Pb2GeSSe2 (I4mm)

This crystal was modelled from Pb2SnSSe2 (I4mm; itself made from PbSe by substitution) by replacing Sn by Ge.

Our DFT code relaxed the cell in HSE06, with our DFT code's soft PAW datasets, plane waves to 420 eV, Gaussian smearing of 0.1 eV. A copy was also relaxed with r2SCAN (our DFT code) and the machine-learned potential MACE-MPA-0.

Computing times, on virtual CPUs of a shared AMD EPYC server
Method | k-points | One run
HSE06 (our DFT code) | 9×9×9 | 88 s on 16 CPUs
r2SCAN (our DFT code) | 9×9×9 | 2.7 min on 1 CPU
LAK (VASP) | 9×9×9 | not given
TASK (VASP) | 9×9×9 | not given
B3LYP (VASP) | 4×4×4 | not given
MACE-MPA-0 | n/a | under 1 s on 1 CPU
One run is the wall time to compute the 6-atom cell from scratch, at fixed geometry with those k-points, plus any analysis of its bands, orbitals and charges, which differs between methods. Semilocal runs correct the energies, forces and stresses of B3LYP (VASP) for a coarse k-mesh, and a single run's time leaves them out.

A machine-learned potential finds that this structure, once disturbed, distorts and gains at least 11 meV per atom. Spin-orbit coupling is left out of the properties listed below, though the crystal holds Pb. The formation energy's elemental references include the S8 molecule.

Property | HSE06 | r2SCAN | MACE-MPA-0
Band gap (eV) | 1.26 | 1.07 | n/a
Formation energy (eV/atom) | −0.419 | −0.479 | −0.420
Volume per atom (Å³) | 27.52 | 27.51 | 27.95
Harmonic-mean electron mass (m_e) | n/a | 0.246 | n/a
Harmonic-mean hole mass (m_e) | n/a | 0.32 | n/a

In HSE06 the gap is indirect. PBEsol in our DFT code disagrees on the band gap, giving 0.39 eV. The hybrid B3LYP in the program VASP disagrees on the band gap, giving 1.73 eV.

The polar vibrations of monochalcogenides of Ge, Sn or Pb are sensitive to the pseudopotential, the basis and, with a narrow gap or none, the k-mesh. Under one functional, two programs can differ on them by tens of cm⁻¹, and even on whether the cell is stable, so a difference between methods needn't come from the functional. At 0 K, PBEsol in our DFT code finds a vibration that is very soft or unstable.

The crystal is tetragonal (I4mm). Its primitive cell in extended XYZ format, in Å:
6
Lattice="0 -4.1816 0 -4.1816 0 0 2.0908 -2.0908 -9.4425" pbc="T T T"
S -2.091 -2.091 -6.738
Se 0 -4.182 -3.381
Se 0 -4.182 -9.383
Ge -2.091 -2.091 -9.123
Pb -2.091 -2.091 -2.827
Pb 0 -4.182 -6.318